Computed properties of Ge2BiGa3S8 (C222)

Ge2BiGa3S8 was built from Ge2BiSb3Te8 (C222; itself made from GeSb2Te4 by substitution) by replacing Te by S, then replacing Sb by Ga.

Method
PBE: plane-wave DFT (VASP), gave the structure
PET-OMat-S: machine-learned potential, relaxed for itself

Computing times, on virtual CPUs of a shared server
Method | k-points | One run
PBE (VASP) | 5×5×4 | 2.9 min on 4 CPUs
PET-OMat-S | n/a | under 1 s on 1 CPU
One run is the wall time to compute the 14-atom cell from scratch, at fixed geometry with those k-points, plus any analysis of its bands, orbitals and charges, which differs between methods.

A machine-learned potential finds that this structure, once disturbed, distorts and gains at least 119 meV per atom. The density of states is a broadened average over interpolated bands, and can be 20% or more from the value at the Fermi level itself. The formation energy's elemental references include the S8 molecule.

Structure
Orthorhombic, C222 (No. 21), with a = 7.553 Å, b = 10.159 Å, c = 7.586 Å
Ge 4k (1/4, 1/4, 0.747)
Ga 4k (1/4, 1/4, 0.246), 2b (0, 1/2, 0)
S 4g (0, 0.2683, 0), 8l (0.255, 0.0155, 0.233), 4h (0, 0.2670, 1/2)
Bi 2d (0, 0, 1/2)

Properties
Property | Method and value
Formation energy (eV/atom) | PBE gives −0.256, PET-OMat-S gives −0.265
Volume per atom (Å³) | PBE gives 20.79, PET-OMat-S gives 20.80
Density of states within 0.4 eV of E_F (states/eV per atom) | PBE gives 0.17

It has no band gap in PBE.

Stability
At 0 K, PET-OMat-S finds it unstable, with imaginary vibration at the zone centre (down to 140i cm⁻¹).